Relaxed structures: AuI

In AuI, one I atom in 16 was replaced by S, Cl or Te. All runs used one cell of 32 atoms, in which the atoms and the lattice relaxed.

AuI (Cmme), relaxed in r2SCAN+D3(BJ):
{"group": "Cmme", "cell": {"a": 5.812, "b": 6.229, "c": 7.202}, "sites": [["Au", "4f", 0.25, 0.25, 0.5], ["I", "4g", 0, 0.25, 0.8045]]}

S substituting for I in AuI (Cmme), 1 in 16, spin-polarized, relaxed in r2SCAN+D3(BJ):
{"group": "Imm2", "cell": {"a": 11.607, "b": 12.393, "c": 14.294}, "sites": [["Au", "4c", 0.1232, 0, 0.4966], ["Au", "4c", 0.1247, 0.5, 0.4988], ["Au", "4c", 0.1256, 0, 0.0023], ["Au", "4c", 0.1283, 0.5, 0.9965], ["Au", "8e", 0.1249, 0.2508, 0.4993], ["Au", "8e", 0.1249, 0.2512, 0.9991], ["I", "2a", 0, 0, 0.3422], ["I", "2a", 0, 0, 0.8493], ["I", "2b", 0, 0.5, 0.345], ["I", "4c", 0.2453, 0, 0.6515], ["I", "4c", 0.2464, 0.5, 0.6541], ["I", "4d", 0, 0.2497, 0.1526], ["I", "4d", 0, 0.253, 0.6531], ["I", "8e", 0.2497, 0.2514, 0.8457], ["S", "2b", 0, 0.5, 0.8755]]}

S substituting for I in AuI (Cmme), 1 in 16, spin-polarized, relaxed in rVV10:
{"group": "Imm2", "cell": {"a": 11.792, "b": 12.496, "c": 14.145}, "sites": [["Au", "4c", 0.1235, 0, 0.4962], ["Au", "4c", 0.1243, 0.5, 0.4992], ["Au", "4c", 0.1259, 0, 0.0037], ["Au", "4c", 0.1276, 0.5, 0.9922], ["Au", "8e", 0.1245, 0.2508, 0.501], ["Au", "8e", 0.1252, 0.2511, 0.9986], ["I", "2a", 0, 0, 0.3369], ["I", "2a", 0, 0, 0.8455], ["I", "2b", 0, 0.5, 0.3398], ["I", "4c", 0.2451, 0.5, 0.6603], ["I", "4c", 0.2481, 0, 0.6545], ["I", "4d", 0, 0.25, 0.1571], ["I", "4d", 0, 0.2537, 0.6606], ["I", "8e", 0.2481, 0.2503, 0.3412], ["S", "2b", 0, 0.5, 0.8668]]}

Cl substituting for I in AuI (Cmme), 1 in 16, relaxed in r2SCAN+D3(BJ):
{"group": "Imm2", "cell": {"a": 11.629, "b": 12.387, "c": 14.328}, "sites": [["Au", "4c", 0.1241, 0.5, 0.9994], ["Au", "4c", 0.1244, 0, 0.498], ["Au", "4c", 0.1251, 0, 0.0006], ["Au", "4c", 0.1251, 0.5, 0.498], ["Au", "8e", 0.1242, 0.2511, 0.001], ["Au", "8e", 0.1255, 0.2505, 0.4987], ["Cl", "2b", 0, 0.5, 0.8662], ["I", "2a", 0, 0, 0.3447], ["I", "2a", 0, 0, 0.8476], ["I", "2b", 0, 0.5, 0.3452], ["I", "4c", 0.2476, 0.5, 0.6524], ["I", "4c", 0.2493, 0.5, 0.1502], ["I", "4d", 0, 0.2485, 0.1545], ["I", "4d", 0, 0.2522, 0.6516], ["I", "8e", 0.2465, 0.2553, 0.847]]}

Cl substituting for I in AuI (Cmme), 1 in 16, relaxed in rVV10:
{"group": "Imm2", "cell": {"a": 11.807, "b": 12.493, "c": 14.215}, "sites": [["Au", "4c", 0.124, 0.5, 0.9981], ["Au", "4c", 0.1246, 0, 0.4983], ["Au", "4c", 0.1251, 0.5, 0.4979], ["Au", "4c", 0.1252, 0, 0.001], ["Au", "8e", 0.1243, 0.251, 0.0008], ["Au", "8e", 0.1253, 0.2508, 0.4993], ["Cl", "2b", 0, 0.5, 0.8598], ["I", "2a", 0, 0, 0.3403], ["I", "2a", 0, 0, 0.843], ["I", "2b", 0, 0.5, 0.3401], ["I", "4c", 0.247, 0.5, 0.6574], ["I", "4c", 0.248, 0.5, 0.1546], ["I", "4d", 0, 0.2484, 0.159], ["I", "4d", 0, 0.2528, 0.6573], ["I", "8e", 0.2471, 0.2553, 0.8424]]}

Te substituting for I in AuI (Cmme), 1 in 16, spin-polarized, relaxed in r2SCAN+D3(BJ):
{"group": "Imm2", "cell": {"a": 11.686, "b": 12.387, "c": 14.363}, "sites": [["Au", "4c", 0.1224, 0, 0.5007], ["Au", "4c", 0.1249, 0.5, 0.5002], ["Au", "4c", 0.1253, 0, 0.0007], ["Au", "4c", 0.1314, 0.5, 0.9977], ["Au", "8e", 0.1249, 0.2505, 0.5003], ["Au", "8e", 0.1252, 0.2519, 0.9984], ["I", "2a", 0, 0, 0.3465], ["I", "2a", 0, 0, 0.8488], ["I", "2b", 0, 0.5, 0.3478], ["I", "4c", 0.2454, 0, 0.6544], ["I", "4c", 0.2496, 0.5, 0.6528], ["I", "4d", 0, 0.251, 0.1506], ["I", "4d", 0, 0.2513, 0.653], ["I", "8e", 0.2484, 0.2509, 0.3468], ["Te", "2b", 0, 0.5, 0.8551]]}

Te substituting for I in AuI (Cmme), 1 in 16, spin-polarized, relaxed in rVV10:
{"group": "Imm2", "cell": {"a": 11.798, "b": 12.501, "c": 14.25}, "sites": [["Au", "4c", 0.1235, 0, 0.5], ["Au", "4c", 0.1245, 0.5, 0.5009], ["Au", "4c", 0.1256, 0, 0.0016], ["Au", "4c", 0.1293, 0.5, 0.9949], ["Au", "8e", 0.1245, 0.2501, 0.5018], ["Au", "8e", 0.1253, 0.2521, 0.9976], ["I", "2a", 0, 0, 0.3412], ["I", "2a", 0, 0, 0.8446], ["I", "2b", 0, 0.5, 0.3427], ["I", "4c", 0.2474, 0, 0.6581], ["I", "4c", 0.2489, 0.5, 0.659], ["I", "4d", 0, 0.2505, 0.1553], ["I", "4d", 0, 0.2518, 0.6602], ["I", "8e", 0.2458, 0.2529, 0.3421], ["Te", "2b", 0, 0.5, 0.8456]]}
